Relaxed structures: In6AlPAs6

Biaxial strain was applied to In6AlPAs6 in the (010) plane. Positive strain is tensile. Indices refer to the conventional cell of the ordered crystal (Cm). The atoms and the rest of the lattice relaxed, so that the only stress is the imposed one.

In6AlPAs6 (Cm), relaxed in PBEsol (VASP):
{"group": "Cm", "cell": {"a": 14.067, "b": 4.239, "c": 12.719, "beta": 95.68}, "sites": [["Al", "2a", 0.4664, 0, 0.1016], ["As", "2a", 0.0705, 0.5, 0.2696], ["As", "2a", 0.1403, 0, 0.5661], ["As", "2a", 0.21, 0.5, 0.8597], ["As", "2a", 0.2968, 0, 0.1375], ["As", "2a", 0.3585, 0.5, 0.429], ["As", "2a", 0.4274, 0, 0.7228], ["In", "2a", 0.0362, 0, 0.3825], ["In", "2a", 0.1051, 0.5, 0.6773], ["In", "2a", 0.1709, 0, 0.9689], ["In", "2a", 0.2549, 0.5, 0.2457], ["In", "2a", 0.3226, 0, 0.5397], ["In", "2a", 0.3939, 0.5, 0.8355], ["P", "2a", 0.4967, 0.5, 0.0142]]}

In6AlPAs6 (Cm), -1% biaxial strain in the (010) plane, relaxed in r2SCAN (VASP):
{"group": "Cm", "cell": {"a": 13.962, "b": 4.278, "c": 12.631, "beta": 95.69}, "sites": [["Al", "2a", 0.4665, 0, 0.1015], ["As", "2a", 0.0701, 0.5, 0.2698], ["As", "2a", 0.14, 0, 0.5665], ["As", "2a", 0.2095, 0.5, 0.8603], ["As", "2a", 0.2972, 0, 0.1381], ["As", "2a", 0.3583, 0.5, 0.4296], ["As", "2a", 0.4271, 0, 0.7236], ["In", "2a", 0.0364, 0, 0.3816], ["In", "2a", 0.1052, 0.5, 0.6764], ["In", "2a", 0.1712, 0, 0.9684], ["In", "2a", 0.2552, 0.5, 0.245], ["In", "2a", 0.3228, 0, 0.5391], ["In", "2a", 0.394, 0.5, 0.835], ["P", "2a", 0.4964, 0.5, 0.0153]]}

In6AlPAs6 (Cm), -1% biaxial strain in the (010) plane, relaxed in PBEsol (VASP):
{"group": "Cm", "cell": {"a": 13.927, "b": 4.27, "c": 12.59, "beta": 95.67}, "sites": [["Al", "2a", 0.4666, 0, 0.1009], ["As", "2a", 0.0704, 0.5, 0.27], ["As", "2a", 0.1399, 0, 0.5665], ["As", "2a", 0.2096, 0.5, 0.8603], ["As", "2a", 0.2967, 0, 0.138], ["As", "2a", 0.3584, 0.5, 0.4299], ["As", "2a", 0.4271, 0, 0.7238], ["In", "2a", 0.0364, 0, 0.3814], ["In", "2a", 0.1052, 0.5, 0.6764], ["In", "2a", 0.1709, 0, 0.9683], ["In", "2a", 0.2554, 0.5, 0.2451], ["In", "2a", 0.3229, 0, 0.5392], ["In", "2a", 0.3941, 0.5, 0.8352], ["P", "2a", 0.4964, 0.5, 0.0151]]}

In6AlPAs6 (Cm), +1% biaxial strain in the (010) plane, relaxed in r2SCAN (VASP):
{"group": "Cm", "cell": {"a": 14.244, "b": 4.221, "c": 12.887, "beta": 95.69}, "sites": [["Al", "2a", 0.4662, 0, 0.1026], ["As", "2a", 0.0703, 0.5, 0.2692], ["As", "2a", 0.1406, 0, 0.5658], ["As", "2a", 0.2103, 0.5, 0.8592], ["As", "2a", 0.2973, 0, 0.1372], ["As", "2a", 0.3585, 0.5, 0.4282], ["As", "2a", 0.4275, 0, 0.7218], ["In", "2a", 0.0358, 0, 0.3833], ["In", "2a", 0.1049, 0.5, 0.678], ["In", "2a", 0.1714, 0, 0.9696], ["In", "2a", 0.2545, 0.5, 0.2461], ["In", "2a", 0.3221, 0, 0.5398], ["In", "2a", 0.3937, 0.5, 0.8355], ["P", "2a", 0.4969, 0.5, 0.0136]]}

In6AlPAs6 (Cm), +1% biaxial strain in the (010) plane, relaxed in PBEsol (VASP):
{"group": "Cm", "cell": {"a": 14.209, "b": 4.21, "c": 12.845, "beta": 95.67}, "sites": [["Al", "2a", 0.4662, 0, 0.1021], ["As", "2a", 0.0705, 0.5, 0.2694], ["As", "2a", 0.1406, 0, 0.5657], ["As", "2a", 0.2104, 0.5, 0.8592], ["As", "2a", 0.2968, 0, 0.137], ["As", "2a", 0.3586, 0.5, 0.4283], ["As", "2a", 0.4275, 0, 0.7219], ["In", "2a", 0.0359, 0, 0.3833], ["In", "2a", 0.105, 0.5, 0.6781], ["In", "2a", 0.171, 0, 0.9695], ["In", "2a", 0.2545, 0.5, 0.2463], ["In", "2a", 0.3222, 0, 0.54], ["In", "2a", 0.3938, 0.5, 0.8357], ["P", "2a", 0.497, 0.5, 0.0133]]}

In6AlPAs6 (Cm), +2% biaxial strain in the (010) plane, relaxed in r2SCAN (VASP):
{"group": "Cm", "cell": {"a": 14.385, "b": 4.196, "c": 13.014, "beta": 95.69}, "sites": [["Al", "2a", 0.4662, 0, 0.103], ["As", "2a", 0.0703, 0.5, 0.269], ["As", "2a", 0.1408, 0, 0.5655], ["As", "2a", 0.2106, 0.5, 0.8588], ["As", "2a", 0.2974, 0, 0.1369], ["As", "2a", 0.3585, 0.5, 0.4276], ["As", "2a", 0.4277, 0, 0.7211], ["In", "2a", 0.0355, 0, 0.384], ["In", "2a", 0.1048, 0.5, 0.6787], ["In", "2a", 0.1716, 0, 0.97], ["In", "2a", 0.2542, 0.5, 0.2466], ["In", "2a", 0.3218, 0, 0.5401], ["In", "2a", 0.3936, 0.5, 0.8356], ["P", "2a", 0.4971, 0.5, 0.013]]}

In6AlPAs6 (Cm), +2% biaxial strain in the (010) plane, relaxed in PBEsol (VASP):
{"group": "Cm", "cell": {"a": 14.349, "b": 4.183, "c": 12.972, "beta": 95.67}, "sites": [["Al", "2a", 0.4662, 0, 0.1026], ["As", "2a", 0.0706, 0.5, 0.2692], ["As", "2a", 0.1408, 0, 0.5655], ["As", "2a", 0.2108, 0.5, 0.8588], ["As", "2a", 0.2969, 0, 0.1367], ["As", "2a", 0.3586, 0.5, 0.4276], ["As", "2a", 0.4277, 0, 0.7211], ["In", "2a", 0.0356, 0, 0.3841], ["In", "2a", 0.1048, 0.5, 0.6789], ["In", "2a", 0.1712, 0, 0.97], ["In", "2a", 0.2541, 0.5, 0.2467], ["In", "2a", 0.3218, 0, 0.5403], ["In", "2a", 0.3937, 0.5, 0.8359], ["P", "2a", 0.4972, 0.5, 0.0125]]}

In6AlPAs6 (Cm), +2% biaxial strain in the (010) plane, other dimensions held, relaxed in r2SCAN (VASP):
{"group": "Cm", "cell": {"a": 14.385, "b": 4.247, "c": 13.014, "beta": 95.69}, "sites": [["Al", "2a", 0.4662, 0, 0.1029], ["As", "2a", 0.0702, 0.5, 0.2694], ["As", "2a", 0.1407, 0, 0.566], ["As", "2a", 0.2104, 0.5, 0.8593], ["As", "2a", 0.2972, 0, 0.1372], ["As", "2a", 0.3584, 0.5, 0.428], ["As", "2a", 0.4276, 0, 0.7215], ["In", "2a", 0.0357, 0, 0.3837], ["In", "2a", 0.105, 0.5, 0.6783], ["In", "2a", 0.1716, 0, 0.9695], ["In", "2a", 0.2544, 0.5, 0.2461], ["In", "2a", 0.322, 0, 0.5396], ["In", "2a", 0.3937, 0.5, 0.8352], ["P", "2a", 0.497, 0.5, 0.0133]]}

In6AlPAs6 (Cm), +2% biaxial strain in the (010) plane, other dimensions held, relaxed in PBEsol (VASP):
14
Lattice="-0.7095 7.1396 -2.1195 -0.7093 7.1396 2.1193 12.9719 -0.0001 0.0007" pbc="T T T"
P 12.801 0.041 0.001
In 1.985 1.516 0
As 7.218 2.021 0
In 9.429 3.508 0.001
As 1.415 4.132 0
In 3.611 5.64 0
As 8.864 6.134 0
Al 10.886 7.622 0.001
As 2.8 8.174 0
In 5.008 9.682 0
As 10.195 10.042 0
In -0.78 11.833 0
As 4.41 12.271 0
In 6.626 13.769 0
